Relaxed structures: TiMoSe4

The amount of As in a sheet of TiMoSe4 was varied, by putting it in place of one Se atom (next to 1 Mo and 2 Ti) in cells of 36, 24 and 12 atoms. In each cell the atoms and the in-plane lattice relaxed.

A sheet of TiMoSe4, relaxed in r2SCAN:
6
Lattice="3.3775 0 0 0 5.9446 0 0 0 16.3414" pbc="T T F"
Se 0 3.977 6.53
Se 1.689 1.029 6.553
Mo 0 2.011 8.172
Ti 1.689 4.915 8.172
Se 1.689 1.029 9.79
Se 0 3.977 9.813

A sheet of TiMoSe4, relaxed in HSE06:
6
Lattice="3.3446 0 0 0 5.8919 0 0 0 16.3414" pbc="T T F"
Se 0 3.946 6.51
Se 1.672 1.022 6.573
Mo 0 2.031 8.172
Ti 1.672 4.821 8.172
Se 1.672 1.022 9.77
Se 0 3.946 9.833

A sheet of TiMoSe4, relaxed in HSEsol:
6
Lattice="3.3099 0 0 0 5.8276 0 0 0 16.3414" pbc="T T F"
Se 0 3.906 6.515
Se 1.655 1.008 6.576
Mo 0 2.006 8.172
Ti 1.655 4.771 8.172
Se 1.655 1.008 9.768
Se 0 3.906 9.829

As substituting for Se (next to 1 Mo and 2 Ti) in a sheet of TiMoSe4, 4.17% As, relaxed in r2SCAN:
36
Lattice="10.0432 5.9546 0 -10.0432 5.9546 0 0 0 16.3414" pbc="T T F"
Se -6.669 4 6.539
Se -3.359 4 6.503
Se 0 3.979 6.456
Se 3.359 4 6.503
Se 6.669 4 6.539
Se -1.695 7.023 6.505
Se 1.695 7.023 6.505
Se 0 9.967 6.5
Se -1.673 1.031 6.557
Se 1.673 1.031 6.557
Se -5.047 6.981 6.616
Se 5.047 6.981 6.616
Ti -1.655 4.934 8.042
Ti 1.655 4.934 8.042
Mo 0 7.997 8.132
Mo -3.264 2.052 8.197
Mo 0 2.09 8.216
Mo 3.264 2.052 8.197
Ti -4.993 4.887 8.219
Ti 4.993 4.887 8.219
Mo -3.354 7.997 8.181
Mo 3.354 7.997 8.181
Ti -1.673 10.843 8.173
Ti 1.673 10.843 8.173
Se -1.647 6.958 9.736
Se 1.647 6.958 9.736
Se -6.674 3.974 9.844
Se -3.19 4.016 9.85
Se 3.19 4.016 9.85
Se 6.674 3.974 9.844
Se -8.378 6.932 9.81
Se 8.378 6.932 9.81
Se -5.042 6.994 9.787
Se 5.042 6.994 9.787
Se 0 9.917 9.822
As 0 3.831 9.943

As substituting for Se (next to 1 Mo and 2 Ti) in a sheet of TiMoSe4, 4.17% As, relaxed in PBEsol:
36
Lattice="9.8002 5.8502 0 -9.8002 5.8502 0 0 0 16.3414" pbc="T T F"
Se 0 3.911 6.397
Se -1.631 0.996 6.539
Se 1.631 0.996 6.539
Se -6.497 3.934 6.543
Se -3.287 3.928 6.489
Se 3.287 3.928 6.489
Se 6.497 3.934 6.543
Se -1.664 6.901 6.481
Se 1.664 6.901 6.481
Se 0 9.796 6.494
Se -4.935 6.841 6.603
Se 4.935 6.841 6.603
Ti -1.605 4.851 8.013
Ti 1.605 4.851 8.013
Mo 0 7.838 8.123
Mo -3.183 2.019 8.201
Mo 3.183 2.019 8.201
Mo 0 2.054 8.17
Ti -4.855 4.829 8.24
Ti 4.855 4.829 8.24
Mo -3.286 7.846 8.184
Mo 3.286 7.846 8.184
Ti -1.637 10.676 8.178
Ti 1.637 10.676 8.178
Se -1.61 6.825 9.742
Se 1.61 6.825 9.742
Se -1.602 0.966 9.807
Se 1.602 0.966 9.807
Se -4.933 6.867 9.815
Se 4.933 6.867 9.815
Se 0 9.734 9.831
Se -6.49 3.906 9.864
Se -3.017 3.932 9.886
Se 3.017 3.932 9.886
Se 6.49 3.906 9.864
As 0 3.797 9.998

As substituting for Se (next to 1 Mo and 2 Ti) in a sheet of TiMoSe4, 4.17% As, relaxed in HSE06:
36
Lattice="9.8865 5.9161 0 -9.8865 5.9161 0 0 0 16.3414" pbc="T T F"
Se 0 3.952 6.423
Se -6.546 3.98 6.539
Se -3.304 3.977 6.497
Se 3.304 3.977 6.497
Se 6.546 3.98 6.539
Se -1.675 6.99 6.511
Se 1.675 6.99 6.511
Se 0 9.903 6.491
Se -1.653 1.013 6.557
Se 1.653 1.013 6.557
Se -4.974 6.933 6.626
Se 4.974 6.933 6.626
Ti -1.616 4.888 8.022
Ti 1.616 4.888 8.022
Mo 0 7.964 8.128
Mo -3.204 2.056 8.197
Mo 0 2.072 8.178
Mo 3.204 2.056 8.197
Ti -4.898 4.848 8.232
Ti 4.898 4.848 8.232
Mo -3.313 7.967 8.184
Mo 3.313 7.967 8.184
Ti -1.653 10.751 8.175
Ti 1.653 10.751 8.175
Se -1.626 6.923 9.719
Se 1.626 6.923 9.719
Se -8.26 6.882 9.783
Se 8.26 6.882 9.783
Se -4.972 6.952 9.787
Se 4.972 6.952 9.787
Se 0 9.851 9.83
Se -6.545 3.952 9.861
Se -3.038 3.98 9.881
Se 3.038 3.98 9.881
Se 6.545 3.952 9.861
As 0 3.786 9.99

As substituting for Se (next to 1 Mo and 2 Ti) in a sheet of TiMoSe4, 4.17% As, relaxed in HSEsol:
36
Lattice="9.7714 5.8556 0 -9.7714 5.8556 0 0 0 16.3414" pbc="T T F"
Se 0 3.912 6.417
Se -6.469 3.943 6.544
Se -3.265 3.937 6.502
Se 3.265 3.937 6.502
Se 6.469 3.943 6.544
Se -1.656 6.918 6.516
Se 1.656 6.918 6.516
Se 0 9.806 6.498
Se -1.633 0.996 6.562
Se 1.633 0.996 6.562
Se -4.917 6.856 6.63
Se 4.917 6.856 6.63
Ti -1.594 4.837 8.021
Ti 1.594 4.837 8.021
Mo 0 7.883 8.13
Mo -3.168 2.036 8.198
Mo 0 2.049 8.166
Mo 3.168 2.036 8.198
Ti -4.839 4.799 8.233
Ti 4.839 4.799 8.233
Mo -3.277 7.886 8.185
Mo 3.277 7.886 8.185
Ti -1.636 10.643 8.178
Ti 1.636 10.643 8.178
Se -1.609 6.849 9.714
Se 1.609 6.849 9.714
Se -8.168 6.812 9.774
Se 8.168 6.812 9.774
Se -4.915 6.876 9.783
Se 4.915 6.876 9.783
Se 0 9.752 9.828
Se -6.465 3.914 9.86
Se -2.986 3.937 9.88
Se 2.986 3.937 9.88
Se 6.465 3.914 9.86
As 0 3.768 9.985

As substituting for Se (next to 1 Mo and 2 Ti) in a sheet of TiMoSe4, 6.25% As, relaxed in r2SCAN:
24
Lattice="6.674 5.962 0 -6.674 5.962 0 0 0 16.3414" pbc="T T F"
Se -3.344 4.015 6.501
Se 0 3.979 6.477
Se 3.344 4.015 6.501
Se -1.688 7.036 6.55
Se 1.688 7.036 6.55
Se 0 9.982 6.539
Se -5.014 6.985 6.563
Se 5.014 6.985 6.563
Ti -1.647 4.934 8.071
Ti 1.647 4.934 8.071
Mo 0 2.074 8.23
Ti -4.988 4.894 8.201
Ti 4.988 4.894 8.201
Mo -3.413 8.017 8.18
Mo 0 8.019 8.165
Mo 3.413 8.017 8.18
Se -1.672 6.98 9.738
Se 1.672 6.98 9.738
Se -3.211 4.004 9.844
Se 3.211 4.004 9.844
Se -5 6.942 9.815
Se 5 6.942 9.815
Se 0 9.935 9.848
As 0 3.851 9.939

As substituting for Se (next to 1 Mo and 2 Ti) in a sheet of TiMoSe4, 6.25% As, relaxed in PBEsol:
24
Lattice="6.4869 5.8704 0 -6.4869 5.8704 0 0 0 16.3414" pbc="T T F"
Se 0 3.906 6.427
Se -3.261 3.954 6.488
Se 3.261 3.954 6.488
Se -1.639 6.929 6.522
Se 1.639 6.929 6.522
Se 0 9.851 6.55
Se -4.873 6.854 6.551
Se 4.873 6.854 6.551
Ti -1.589 4.864 8.041
Ti 1.589 4.864 8.041
Mo 0 2.023 8.196
Ti -4.833 4.845 8.226
Ti 4.833 4.845 8.226
Mo -3.315 7.897 8.182
Mo 0 7.899 8.16
Mo 3.315 7.897 8.182
Se -1.626 6.858 9.743
Se 1.626 6.858 9.743
Se -4.87 6.84 9.823
Se 4.87 6.84 9.823
Se -3.022 3.93 9.884
Se 3.022 3.93 9.884
Se 0 9.782 9.873
As 0 3.816 9.997

As substituting for Se (next to 1 Mo and 2 Ti) in a sheet of TiMoSe4, 6.25% As, relaxed in HSE06:
24
Lattice="6.5347 5.9353 0 -6.5347 5.9353 0 0 0 16.3414" pbc="T T F"
Se 0 3.954 6.438
Se -3.274 4.002 6.494
Se 3.274 4.002 6.494
Se -1.649 7.02 6.547
Se 1.649 7.02 6.547
Se -4.903 6.936 6.571
Se 4.903 6.936 6.571
Se 0 9.957 6.55
Ti -1.597 4.904 8.041
Ti 1.597 4.904 8.041
Mo 0 2.058 8.191
Ti -4.869 4.859 8.219
Ti 4.869 4.859 8.219
Mo -3.34 8 8.181
Mo 0 8.006 8.169
Mo 3.34 8 8.181
Se -1.643 6.957 9.726
Se 1.643 6.957 9.726
Se -4.905 6.906 9.791
Se 4.905 6.906 9.791
Se -3.018 3.977 9.882
Se 3.018 3.977 9.882
Se 0 9.893 9.871
As 0 3.811 10.004

As substituting for Se (next to 1 Mo and 2 Ti) in a sheet of TiMoSe4, 6.25% As, relaxed in HSEsol:
24
Lattice="6.4632 5.8726 0 -6.4632 5.8726 0 0 0 16.3414" pbc="T T F"
Se 0 3.911 6.437
Se -3.24 3.96 6.499
Se 3.24 3.96 6.499
Se -1.631 6.943 6.548
Se 1.631 6.943 6.548
Se -4.851 6.856 6.579
Se 4.851 6.856 6.579
Se 0 9.854 6.558
Ti -1.578 4.854 8.039
Ti 1.578 4.854 8.039
Mo 0 2.039 8.189
Ti -4.815 4.811 8.223
Ti 4.815 4.811 8.223
Mo -3.3 7.916 8.181
Mo 0 7.918 8.167
Mo 3.3 7.916 8.181
Se -1.626 6.878 9.722
Se 1.626 6.878 9.722
Se -4.853 6.833 9.786
Se 4.853 6.833 9.786
Se -2.975 3.933 9.879
Se 2.975 3.933 9.879
Se 0 9.789 9.867
As 0 3.793 9.998

As substituting for Se (next to 1 Mo and 2 Ti) in a sheet of TiMoSe4, 12.5% As, relaxed in r2SCAN:
12
Lattice="3.369 5.9467 0 -6.738 0 0 0 0 16.3414" pbc="T T F"
Se -3.369 3.986 6.49
Se 0 3.982 6.515
Se -5.054 1.068 6.565
Se -1.684 1.068 6.565
Ti -1.695 4.93 8.11
Ti 1.695 4.93 8.11
Mo -3.369 2.024 8.194
Mo 0 2.06 8.256
Se -5.016 0.969 9.799
Se -1.722 0.969 9.799
As 0 3.892 9.835
Se -3.369 4.009 9.826

As substituting for Se (next to 1 Mo and 2 Ti) in a sheet of TiMoSe4, 12.5% As, relaxed in PBEsol:
12
Lattice="3.2315 5.8189 0 -6.463 0 0 0 0 16.3414" pbc="T T F"
Se -4.852 1.012 6.538
Se -1.611 1.012 6.538
Se -3.231 3.921 6.461
Se 0 3.911 6.451
Ti -1.612 4.802 8.113
Ti 1.612 4.802 8.113
Mo -3.231 1.999 8.188
Mo 0 2.048 8.176
Se -4.829 0.964 9.795
Se -1.634 0.964 9.795
Se -3.231 3.904 9.894
As 0 3.82 10.001

As substituting for Se (next to 1 Mo and 2 Ti) in a sheet of TiMoSe4, 12.5% As, relaxed in HSE06:
12
Lattice="3.2544 5.923 0 -6.5088 0 0 0 0 16.3414" pbc="T T F"
Se -3.254 3.993 6.473
Se 0 3.976 6.475
Se -4.877 1.044 6.559
Se -1.632 1.044 6.559
Ti -1.624 4.873 8.115
Ti 1.624 4.873 8.115
Mo -3.254 2.056 8.184
Mo 0 2.09 8.193
Se -4.86 0.981 9.765
Se -1.648 0.981 9.765
Se -3.254 3.985 9.898
As 0 3.857 9.961

As substituting for Se (next to 1 Mo and 2 Ti) in a sheet of TiMoSe4, 12.5% As, relaxed in HSEsol:
12
Lattice="3.2157 5.8545 0 -6.4315 0 0 0 0 16.3414" pbc="T T F"
Se -3.216 3.948 6.477
Se 0 3.934 6.473
Se -4.822 1.024 6.563
Se -1.609 1.024 6.563
Ti -1.604 4.815 8.116
Ti 1.604 4.815 8.116
Mo -3.216 2.032 8.183
Mo 0 2.068 8.184
Se -4.805 0.971 9.76
Se -1.626 0.971 9.76
Se -3.216 3.934 9.896
As 0 3.827 9.969
